Computed properties of PdCd2 (C2/m)

This crystal was built from PdAu2 (C2/m) by replacing Au by Cd.

We optimised the atoms and lattice with plane-wave r2SCAN in VASP, keeping the symmetry. For comparison we relaxed it with PBEsol (VASP) and the machine-learned potential MACE-MPA-0.

Computing times, on virtual CPUs of a shared Intel Xeon server
Method | k-points | One run
r2SCAN (VASP) | 10×10×6 | 3.3 min on 8 CPUs
PBEsol (VASP) | 10×10×6 | 3.5 min on 1 CPU
MACE-MPA-0 | n/a | under 1 s on 1 CPU
One run is the wall time to compute the 6-atom cell from scratch, at fixed geometry with those k-points, plus any analysis of its bands, orbitals and charges, which differs between methods.

The density of states is a broadened average over interpolated bands, and can be 20% or more from the value at the Fermi level itself.

The crystal is monoclinic (C2/m). Its primitive cell in POSCAR format:
PdCd2
1.0
-2.1441 -1.2654 4.3557
2.1441 -1.2654 4.3557
0 5.7931 0.1254
Pd Cd
2 4
Direct
0.3435 0.3435 0.1839
0.6565 0.6565 0.8161
0 0 0
0 0 0.5
0.3284 0.3284 0.6885
0.6716 0.6716 0.3115

At 0 K, MACE-MPA-0 finds no imaginary vibration in a supercell of 48 atoms.

Property | r2SCAN | PBEsol | MACE-MPA-0
Formation energy (eV/atom) | −0.292 | −0.274 | −0.282
Volume per atom (Å³) | 18.15 | 17.61 | 18.78
Bulk modulus (GPa) | n/a | n/a | 74
Density of states at E_F (states/eV per atom) | 0.34 | 0.36 | n/a

It has no band gap in r2SCAN, and the states at the Fermi level are mainly Pd d and Cd p.